Cd5ZnSSe5 (R3)

Cd5ZnSSe5 was modelled from Cd5HgSSe5 (R3; itself made from CdSe by substitution) by replacing Hg by Zn.

Method
Structure relaxed by r2SCAN in our DFT code. Relaxed separately: the hybrid HSE06 (our DFT code) and PBEsol (our DFT code).

Computing times, on virtual CPUs of a shared AMD EPYC server
Method | k-points | One run
r2SCAN (our DFT code) | 5×5×5 | 3.2 min on 1 CPU
PBEsol (our DFT code) | 5×5×5 | 94 s on 1 CPU
TASK (VASP) | 5×5×5 | not given
r2SCAN+SOC (our DFT code) | 5×5×5 | 4.5 min on 4 CPUs
HSE06 (our DFT code) | 2×2×2 | 77 s on 1 CPU
r2SCAN0 (VASP) | 2×2×2 | not given
One run is the wall time to compute the 12-atom cell from scratch, at fixed geometry with those k-points, plus any analysis of its bands, orbitals and charges, which differs between methods. Semilocal runs correct the energies, forces and stresses of HSE06 (our DFT code) and r2SCAN0 (VASP) for a coarse k-mesh, and a single run's time leaves them out.

The formation energy's elemental references include the S8 molecule. The HSE06 k-mesh is coarse, which can put its gap about 0.05 eV off.

Properties
Band gap (eV): r2SCAN gives 1.28, HSE06 gives 1.76, PBEsol gives 0.72
Formation energy (eV/atom): r2SCAN gives −0.785, HSE06 gives −0.786, PBEsol gives −0.595
Volume per atom (Å³): r2SCAN gives 27.16, HSE06 gives 27.36, PBEsol gives 26.50
Bulk modulus (GPa): PBEsol gives 55
Harmonic-mean electron mass (m_e): r2SCAN gives 0.111, PBEsol gives 0.070
Harmonic-mean hole mass (m_e): r2SCAN gives 0.30, PBEsol gives 0.20

In r2SCAN the gap is direct; the valence edge is mainly Se p; the conduction edge is mainly Cd s and Se s. r2SCAN0 typically makes a semiconductor's gap 0.7 eV too wide. The hybrid r2SCAN0 in the program VASP disagrees on the band gap, giving 2.77 eV. TASK in the program VASP disagrees on the band gap, giving 2.25 eV.

Stability
At 0 K, r2SCAN finds no imaginary vibration at the zone centre.

Structure
data_Cd5ZnSSe5
_symmetry_space_group_name_H-M 'R3'
_symmetry_Int_Tables_number 146
_cell_length_a 7.367
_cell_length_b 7.367
_cell_length_c 20.801
_cell_angle_alpha 90
_cell_angle_beta 90
_cell_angle_gamma 120
loop_
_atom_site_label
_atom_site_fract_x
_atom_site_fract_y
_atom_site_fract_z
S1 0 0 0.6223
Se1 0.3521 0.332 0.1271
Se2 0 0 0.2948
Se3 0 0 0.9536
Cd1 0 0 0.4993
Cd2 0.0101 0.6622 0.3326
Cd3 0 0 0.1676
Zn1 0 0 0.8349

Zn has 4 Se at 2.47 Å.